Crystal record: HgPb3Sn2Te6 (C2/m)

This crystal was built from MgPb3Sn2Te6 (C2/m) by replacing Mg by Hg.

Method
We optimised the atoms and lattice with plane-wave r2SCAN in our DFT code, keeping the symmetry. We then ran the hybrid HSE06 (our DFT code) on the result. For comparison we relaxed it with PBEsol (our DFT code) and the machine-learned potential PET-OMAD-S.

Computing times, on virtual CPUs of a shared AMD EPYC server
Method | k-points | One run
r2SCAN (our DFT code) | 7×4×7 | 2.4 min on 2 CPUs
r2SCAN (VASP) | 7×4×7 | not given
PBEsol (our DFT code) | 7×4×7 | 92 s on 2 CPUs
SCAN+rVV10 (VASP) | 7×4×7 | not given
r2SCAN+rVV10 (our DFT code) | 7×4×7 | 2 min on 2 CPUs
HSE06 (our DFT code) | 7×4×7 | 1.7 min on 16 CPUs
PET-OMAD-S | n/a | under 1 s on 1 CPU
One run is the wall time to compute the 12-atom cell from scratch, at fixed geometry with those k-points, plus any analysis of its bands, orbitals and charges, which differs between methods.

HSE06 tends to make a metal's bands too wide and its moments too large, so a GGA is often nearer to measurement. The density of states is a broadened average over interpolated bands, and can be 20% or more from the value at the Fermi level itself.

Structure
{"space_group": "C2/m (No. 12)", "abc_angstrom": [19.905, 4.523, 8.995], "angles": [90, 103.14, 90], "sites": [["Hg", "2c", 0, 0, 0.5], ["Sn", "4i", 0.3344, 0, 0.1696], ["Te", "4i", 0.1672, 0, 0.589], ["Te", "4i", 0.1679, 0, 0.0776], ["Te", "4i", 0.497, 0, 0.2621], ["Pb", "2a", 0, 0, 0], ["Pb", "4i", 0.3324, 0, 0.6663]]}

Properties
Formation energy (eV/atom): r2SCAN gives −0.333, PBEsol gives −0.276, PET-OMAD-S gives −0.285
Volume per atom (Å³): r2SCAN gives 32.86, PBEsol gives 31.49, PET-OMAD-S gives 31.49
Bulk modulus (GPa): PET-OMAD-S gives 44
Density of states within 0.4 eV of E_F (states/eV per atom): r2SCAN gives 0.25, HSE06 gives 0.18, PBEsol gives 0.28

It has no band gap in r2SCAN. It has none in HSE06 either.

Stability
At 0 K, PET-OMAD-S finds no imaginary vibration in a supercell of 24 atoms.